Relaxed structures: TiMo3Se6Te2

Hydrostatic pressure was applied to TiMo3Se6Te2. The atoms and the lattice relaxed at each pressure.

TiMo3Se6Te2 (Imm2), at 2 GPa, relaxed in r2SCAN+D3(BJ) (VASP):
{"group": "Imm2", "cell": {"a": 3.369, "b": 25.543, "c": 5.876}, "sites": [["Mo", "2b", 0, 0.5, 0.6644], ["Mo", "4d", 0, 0.2498, 0.338], ["Se", "4d", 0, 0.0634, 0.3254], ["Se", "4d", 0, 0.3128, 0.6696], ["Se", "4d", 0, 0.4369, 0.3302], ["Te", "4d", 0, 0.1772, 0.6718], ["Ti", "2a", 0, 0, 0.6657]]}

TiMo3Se6Te2 (Imm2), at 2 GPa, relaxed in rev-vdW-DF2 (VASP):
{"group": "Imm2", "cell": {"a": 3.368, "b": 25.511, "c": 5.867}, "sites": [["Mo", "2b", 0, 0.5, 0.6642], ["Mo", "4d", 0, 0.2497, 0.3389], ["Se", "4d", 0, 0.0643, 0.325], ["Se", "4d", 0, 0.3138, 0.6705], ["Se", "4d", 0, 0.4362, 0.329], ["Te", "4d", 0, 0.1763, 0.6729], ["Ti", "2a", 0, 0, 0.6631]]}

TiMo3Se6Te2 (Imm2), at 4 GPa, relaxed in r2SCAN+D3(BJ) (VASP):
{"group": "Imm2", "cell": {"a": 3.347, "b": 25.086, "c": 5.836}, "sites": [["Mo", "2b", 0, 0.5, 0.3357], ["Mo", "4d", 0, 0.2497, 0.6619], ["Se", "4d", 0, 0.0646, 0.6744], ["Se", "4d", 0, 0.3142, 0.3306], ["Se", "4d", 0, 0.4358, 0.6701], ["Te", "4d", 0, 0.176, 0.3278], ["Ti", "2a", 0, 0, 0.3347]]}

TiMo3Se6Te2 (Imm2), at 4 GPa, relaxed in rev-vdW-DF2 (VASP):
{"group": "Imm2", "cell": {"a": 3.345, "b": 25.095, "c": 5.824}, "sites": [["Mo", "2b", 0, 0.5, 0.3356], ["Mo", "4d", 0, 0.2496, 0.661], ["Se", "4d", 0, 0.0655, 0.6749], ["Se", "4d", 0, 0.3151, 0.3296], ["Se", "4d", 0, 0.4353, 0.6712], ["Te", "4d", 0, 0.1752, 0.3267], ["Ti", "2a", 0, 0, 0.3378]]}

TiMo3Se6Te2 (Imm2), at 8 GPa, relaxed in r2SCAN+D3(BJ) (VASP):
{"group": "Imm2", "cell": {"a": 3.306, "b": 24.513, "c": 5.762}, "sites": [["Mo", "2b", 0, 0.5, 0.3357], ["Mo", "4d", 0, 0.2496, 0.6618], ["Se", "4d", 0, 0.0662, 0.6741], ["Se", "4d", 0, 0.3161, 0.3307], ["Se", "4d", 0, 0.4344, 0.6705], ["Te", "4d", 0, 0.1744, 0.3273], ["Ti", "2a", 0, 0, 0.3356]]}

TiMo3Se6Te2 (Imm2), at 8 GPa, relaxed in rev-vdW-DF2 (VASP):
{"group": "Imm2", "cell": {"a": 3.301, "b": 24.57, "c": 5.746}, "sites": [["Mo", "2b", 0, 0.5, 0.3351], ["Mo", "4d", 0, 0.2495, 0.661], ["Se", "4d", 0, 0.0671, 0.6745], ["Se", "4d", 0, 0.317, 0.3298], ["Se", "4d", 0, 0.434, 0.6713], ["Te", "4d", 0, 0.1737, 0.3262], ["Ti", "2a", 0, 0, 0.3391]]}
